Relaxed structures: Ca2GaSn

Films of Ca2GaSn with (010) faces were cut to different thicknesses. Each has the bulk's composition, and bare surfaces. Indices refer to the conventional cell of the ordered crystal (Amm2). The in-plane lattice was held at the bulk's, and all atoms relaxed.

The (010) surface of Ca2GaSn (Amm2), 4.5 Å film, relaxed in PBEsol (GPAW):
8
Lattice="4.3159 0 0 0 11.2787 0 0 0 15.2663" pbc="T T F"
Ca 0 3.273 5.844
Ga 2.158 5.007 6.672
Ca 2.158 8.203 6.659
Sn 0 0.436 7.452
Sn 0 6.075 7.814
Ca 2.158 2.563 8.607
Ga 2.158 10.646 8.594
Ca 0 8.912 9.423

The (010) surface of Ca2GaSn (Amm2), 6.8 Å film, relaxed in PBEsol (GPAW):
12
Lattice="4.3159 0 0 0 11.2787 0 0 0 17.5327" pbc="T T F"
Sn 0 0.748 6.398
Ca 0 3.963 6.636
Ca 2.158 7.368 6.593
Ga 2.158 10.495 6.783
Ca 2.158 1.616 8.766
Ga 2.158 4.732 8.766
Sn 0 6.486 8.766
Ca 0 9.689 8.766
Ga 2.158 10.495 10.75
Ca 0 3.963 10.897
Ca 2.158 7.368 10.94
Sn 0 0.748 11.134

The (010) surface of Ca2GaSn (Amm2), 9.1 Å film, relaxed in PBEsol (GPAW):
16
Lattice="4.3159 0 0 0 11.2787 0 0 0 19.799" pbc="T T F"
Sn 0 0.753 6.624
Ca 2.158 7.43 6.605
Ca 0 3.9 6.672
Ga 2.158 10.462 6.865
Ga 2.158 4.751 8.638
Sn 0 6.499 8.611
Ca 2.158 1.604 8.885
Ca 0 9.715 8.895
Ca 0 4.075 10.904
Ca 2.158 7.243 10.914
Sn 0 0.86 11.188
Ga 2.158 10.39 11.161
Ga 2.158 4.823 12.934
Ca 0 9.54 13.127
Ca 2.158 1.791 13.194
Sn 0 6.393 13.175
